Relaxed structures: Zn3As2O6

In Zn3As2O6, a fraction x of the As atoms was replaced by Sb. Every composition used one cell of 44 atoms with 8 of these sites, and the atoms and the lattice relaxed.

Zn3As2O6 (P21/c), relaxed in PBEsol:
{"group": "P2_1/c", "cell": {"a": 8.284, "b": 5.191, "c": 15.944, "beta": 97.28}, "sites": [["As", "4e", 0.1681, 0.1223, 0.8912], ["As", "4e", 0.2589, 0.0273, 0.6306], ["O", "4e", 0.0758, 0.5088, 0.2926], ["O", "4e", 0.2251, 0.0677, 0.3546], ["O", "4e", 0.2781, 0.7089, 0.6746], ["O", "4e", 0.3633, 0.5279, 0.3937], ["O", "4e", 0.385, 0.5141, 0.0494], ["O", "4e", 0.4174, 0.1741, 0.7018], ["Zn", "4e", 0.1306, 0.6346, 0.7587], ["Zn", "4e", 0.3907, 0.6159, 0.931], ["Zn", "4e", 0.4881, 0.5339, 0.6897]]}

Zn3As2O6 (P21/c), relaxed in r2SCAN:
{"group": "P2_1/c", "cell": {"a": 8.289, "b": 5.186, "c": 15.927, "beta": 97.59}, "sites": [["As", "4e", 0.1684, 0.1213, 0.8921], ["As", "4e", 0.2593, 0.0281, 0.63], ["O", "4e", 0.0745, 0.51, 0.2944], ["O", "4e", 0.2246, 0.0707, 0.3552], ["O", "4e", 0.2788, 0.7144, 0.676], ["O", "4e", 0.3622, 0.5284, 0.3934], ["O", "4e", 0.3868, 0.5196, 0.0509], ["O", "4e", 0.4142, 0.1782, 0.7019], ["Zn", "4e", 0.1307, 0.6346, 0.759], ["Zn", "4e", 0.3897, 0.6164, 0.9318], ["Zn", "4e", 0.4884, 0.5366, 0.6894]]}

Zn12SbAs7O24 (P1), relaxed in r2SCAN:
44
Lattice="8.3133 -0.0281 -0.0498 -0.0177 5.1949 0.0122 -2.1665 0.0441 15.8844" pbc="T T T"
O 3.094 2.668 0.69
Zn 4.886 1.991 1.061
O 5.015 0.151 1.701
As 6.6 4.58 1.73
Sb 1.689 2.41 2.008
O 6.076 2.967 2.292
O 1.841 4.211 2.778
Zn 3.6 5.022 3.055
O 7.183 0.06 3.269
O 3.006 1.682 3.253
Zn 6.648 1.914 3.82
Zn 0.48 4.565 4.134
O -0.014 2.672 4.637
O 4.203 4.282 4.757
Zn 3.571 2.417 4.955
O 5.291 1.505 5.169
O 1.067 0.404 5.658
As 5.329 5.066 5.896
As 0.533 2.015 6.208
O 2.139 2.781 6.241
Zn 2.281 4.624 6.851
O 4.115 0.128 7.125
O 2.005 5.098 8.736
Zn 3.837 0.604 9.017
O 3.98 2.451 9.613
As 5.58 3.232 9.627
As 0.816 0.144 9.99
O 5.031 4.823 10.227
O 0.87 3.71 10.724
Zn 2.58 2.786 10.938
O 1.969 0.914 11.111
O 6.168 2.537 11.157
Zn 5.643 0.693 11.728
Zn -0.542 3.306 12.027
O -1.091 5.143 12.595
O 3.159 3.504 12.662
Zn 2.553 0.18 12.825
O 4.254 1.105 13.056
O 0.066 2.22 13.515
As 4.308 2.731 13.792
As -0.469 0.628 14.113
O 1.111 5.038 14.124
Zn 1.283 3.192 14.718
O 3.095 2.484 15.051

Zn12Sb5As3O24 (P1), relaxed in r2SCAN:
44
Lattice="8.3662 -0.0062 -0.1521 -0.0037 5.2523 -0.0142 -2.3763 -0.0418 16.0914" pbc="T T T"
O 2.997 2.717 0.608
Zn 4.759 2.009 1.072
Sb 6.668 4.64 1.518
O 4.877 0.139 1.587
Sb 1.647 2.46 1.978
O 6.111 2.892 2.199
O 1.797 4.268 2.734
Zn 3.561 5.089 2.988
O 3.017 1.729 3.17
O 7.211 0.092 3.291
Zn 6.714 1.971 3.778
Zn 0.495 4.62 4.155
O 0.022 2.721 4.656
O 4.192 4.354 4.67
Zn 3.624 2.476 4.856
O 5.371 1.651 5.163
O 1.156 0.44 5.638
Sb 5.52 5.097 5.904
As 0.627 2.048 6.202
O 2.216 2.828 6.186
Zn 2.353 4.673 6.814
O 4.142 0.093 7.263
O 1.893 5.088 8.681
Zn 3.679 0.531 9.123
O 3.802 2.379 9.756
As 5.388 3.166 9.77
Sb 0.484 0.11 9.996
O 4.859 4.775 10.334
O 0.617 3.569 10.774
Zn 2.368 2.738 11.057
O 1.792 0.867 11.237
O 5.972 2.492 11.327
Zn 5.487 0.593 11.841
Zn -0.707 3.232 12.168
O 2.967 3.489 12.743
O -1.195 5.132 12.674
Zn 2.397 0.113 12.913
O 4.147 0.939 13.225
O -0.065 2.171 13.657
Sb 4.299 2.753 13.97
As -0.598 0.57 14.235
O 0.984 5.035 14.234
Zn 1.126 3.192 14.873
O 2.922 2.551 15.33

Zn6Sb3AsO12 (Pc), relaxed in r2SCAN:
{"group": "Pc", "cell": {"a": 8.38, "b": 5.282, "c": 16.204, "beta": 99.12}, "sites": [["As", "2a", 0.1841, 0.1351, 0.3883], ["O", "2a", 0.0838, 0.2656, 0.2917], ["O", "2a", 0.2386, 0.168, 0.8528], ["O", "2a", 0.2642, 0.4403, 0.6742], ["O", "2a", 0.3731, 0.286, 0.3891], ["O", "2a", 0.374, 0.2701, 0.0431], ["O", "2a", 0.4155, 0.0763, 0.202], ["O", "2a", 0.5838, 0.4234, 0.7962], ["O", "2a", 0.6143, 0.2204, 0.6054], ["O", "2a", 0.6242, 0.2461, 0.9589], ["O", "2a", 0.732, 0.0619, 0.3287], ["O", "2a", 0.7714, 0.3028, 0.1458], ["O", "2a", 0.9224, 0.2323, 0.7144], ["Sb", "2a", 0.2333, 0.2189, 0.1259], ["Sb", "2a", 0.7639, 0.2824, 0.8743], ["Sb", "2a", 0.8271, 0.3664, 0.6039], ["Zn", "2a", 0.1323, 0.3735, 0.7615], ["Zn", "2a", 0.4012, 0.3653, 0.929], ["Zn", "2a", 0.4783, 0.2809, 0.6909], ["Zn", "2a", 0.5186, 0.2212, 0.307], ["Zn", "2a", 0.5924, 0.1336, 0.0728], ["Zn", "2a", 0.8713, 0.1241, 0.2442]]}

Zn3Sb2O6 (P21/c), relaxed in r2SCAN:
{"group": "P2_1/c", "cell": {"a": 8.399, "b": 5.346, "c": 16.102, "beta": 98.42}, "sites": [["O", "4e", 0.078, 0.5136, 0.2887], ["O", "4e", 0.234, 0.0509, 0.3557], ["O", "4e", 0.267, 0.6956, 0.6734], ["O", "4e", 0.3719, 0.0007, 0.5413], ["O", "4e", 0.3857, 0.5268, 0.3951], ["O", "4e", 0.4155, 0.1785, 0.7042], ["Sb", "4e", 0.1756, 0.1239, 0.8983], ["Sb", "4e", 0.2351, 0.0361, 0.6283], ["Zn", "4e", 0.1287, 0.6319, 0.7601], ["Zn", "4e", 0.4078, 0.6246, 0.9289], ["Zn", "4e", 0.4778, 0.5318, 0.6918]]}
